Magnetic moments of Ca2Ni21B6 (Fm-3m)

The starting structure is Materials Project mp-1193221.

VASP relaxed the atoms and the lattice in PBE, with PBE PAW potentials (B, Ca_pv, Ni_pv), a 520 eV cutoff, Gaussian smearing of 0.1 eV and 4×4×4 k-points along the computed cell's own vectors. The spins are collinear and spin–orbit coupling is left out, so no moment has an orbital part. An atom's moment is the part within a sphere round it, so the atoms' moments needn't add up to the cell's.

Computing times, on virtual CPUs of a shared Intel Xeon server
Method | k-points | Work | Runs | Total CPU time
PBE (VASP) | 4×4×4 | 1 cell of 29 atoms, relaxed | 2 | 75 min
A total includes any relaxation, mostly from another method's geometry, and further runs for band edges, spin states, other properties or references, whose cells and meshes can differ.

The PBE formation energy is against the pure elements, each relaxed by the same method, and has no fitted corrections. In a test on known compounds, such values lay typically 0.05 eV per atom from measured enthalpies, and over 0.18 in one case of ten. It doesn't show whether the crystal is stable against other compounds.

The crystal is cubic, Fm-3m (No. 225), with a = 10.641 Å. These and the sites are of the conventional cell, and the computed one has 29 atoms.

Element | Site | Position | Spin moment in PBE (μB)
B | 24e | 0, 0, 0.2718 | 0.00
Ca | 8c | 1/4, 1/4, 1/4 | 0.00
Ni | 48h | 0, 0.1677, 0.1677 | 0.00
Ni | 32f | 0.1122, 0.1122, 0.3878 | 0.00
Ni | 4a | 0, 0, 0 | 0.00

Net spin moment of the 29-atom cell: PBE gives 0.00 μB
Formation energy: PBE gives −0.243 eV/atom
Volume: PBE gives 10.39 Å³ per atom

In PBE the state given has no atom with a moment of 0.1 μB or more, and no gap or one of under 0.1 eV. Its spins started with sizes of 1.5 μB on Ni. The crystal was relaxed from a start with parallel spins. No antiparallel start was tried, and one might keep its moments. The relaxation kept the symmetry of the atoms and their starting spins. Any distortions of under 0.02 Å were then averaged out.